Relaxed structures: CuAsS

In CuAsS, one Cu atom in 8 was replaced by Co or Ag. All runs used one cell of 24 atoms, in which the atoms and the lattice relaxed.

CuAsS (Pnma), relaxed in r2SCAN (GPAW):
{"group": "Pnma", "cell": {"a": 11.362, "b": 3.779, "c": 5.42}, "sites": [["As", "4c", 0.0135, 0.75, 0.6506], ["Cu", "4c", 0.1739, 0.75, 0.9337], ["S", "4c", 0.1678, 0.25, 0.174]]}

Ag substituting for Cu in CuAsS (Pnma), 1 in 8, relaxed in PBE (VASP):
24
Lattice="-0.003 3.8573 5.5245 -0.003 -3.8573 5.5245 11.512 0 -0.0064" pbc="T T T"
S 7.749 0.964 1.809
As 11.239 0.964 1.914
Ag 3.687 0.964 2.38
Cu 7.8 -0.962 3.096
As 0.149 -0.94 3.578
S 3.829 -1.081 3.835
S 9.583 -0.955 4.57
S 9.583 2.884 4.57
As 5.95 -0.958 4.682
As 5.95 2.886 4.682
Cu 1.978 -0.928 5.193
Cu 1.978 2.857 5.193
Cu 9.455 -2.893 5.799
Cu 9.507 0.964 5.874
As 5.708 -2.893 6.309
S 1.72 -2.893 6.359
As 5.635 0.964 6.361
S 1.949 0.964 6.503
S 7.718 0.964 7.343
As 11.362 0.964 7.461
Cu 3.773 0.964 7.921
Cu 7.797 -0.967 8.621
As 0.146 -0.989 9.102
S 3.826 -0.847 9.359

Ag substituting for Cu in CuAsS (Pnma), 1 in 8, relaxed in r2SCAN (GPAW):
24
Lattice="-0.0037 3.8032 5.4742 -0.0037 -3.8032 5.4742 11.4504 0 -0.0077" pbc="T T T"
S 7.703 0.951 1.779
As 11.179 0.951 1.894
Ag 3.676 0.951 2.324
Cu 7.739 -0.947 3.091
As 0.144 -0.922 3.539
S 3.815 -1.065 3.816
S 9.541 -0.94 4.516
S 9.541 2.842 4.516
As 5.913 -0.942 4.643
As 5.913 2.843 4.643
Cu 1.947 -0.905 5.122
Cu 1.947 2.807 5.122
Cu 9.418 -2.852 5.759
Cu 9.476 0.951 5.845
As 5.687 -2.852 6.246
S 1.694 -2.852 6.302
As 5.609 0.951 6.303
S 1.933 0.951 6.463
S 7.671 0.951 7.266
As 11.307 0.951 7.397
Cu 3.774 0.951 7.833
Cu 7.735 -0.955 8.566
As 0.141 -0.979 9.013
S 3.811 -0.837 9.29
